Crystal record: Mo3NbN4 (Pm)

Mo3NbN4 was modelled from Ta3NbN4 (Pm; itself made from TaN by substitution) by replacing Ta by Mo.

How was it computed?
We optimised the atoms and lattice with plane-wave r2SCAN in VASP, keeping the symmetry. For comparison we relaxed it with PBE (VASP) and the machine-learned potential PET-OMat-S.

Computing times, on virtual CPUs of a shared server
Method | k-points | One run
r2SCAN (VASP) | 6×11×6 | not given
r2SCAN (GPAW) | 6×11×6 | 9.3 min on 8 CPUs
PBE (VASP) | 6×11×6 | not given
LAK (VASP) | 6×11×6 | not given
PET-OMat-S | n/a | under 1 s on 1 CPU
One run is the wall time to compute the 8-atom cell from scratch, at fixed geometry with those k-points, plus any analysis of its bands, orbitals and charges, which differs between methods.

The density of states is a broadened average over interpolated bands, and can be 20% or more from the value at the Fermi level itself.

Where are the atoms?
The crystal is monoclinic (Pm). Its primitive cell in extended XYZ format, in Å:
8
Lattice="5.4594 0 0.3497 0 3.1189 0 0.3826 0 5.6004" pbc="T T T"
N 4.071 1.559 4.452
N 0.879 1.559 1.322
N 3.126 0 2.048
N 0.828 0 3.693
Nb 5.145 0 2.304
Mo 0.669 1.559 5.004
Mo 2.956 1.559 0.759
Mo 2.747 0 4.03

What does the calculation predict?
Method | Formation energy (eV/atom) | Volume per atom (Å³) | Bulk modulus (GPa) | Density of states at E_F (states/eV per atom)
r2SCAN | −0.519 | 11.87 | n/a | 0.49
PBE | −0.400 | 12.02 | n/a | 0.55
PET-OMat-S | −0.413 | 12.25 | 225 | n/a

It has no band gap in r2SCAN, and the states at the Fermi level are mainly Mo d.

What is known of its stability?
At 0 K, PET-OMat-S finds it unstable, with imaginary vibration in a supercell of 32 atoms (down to 62i cm⁻¹).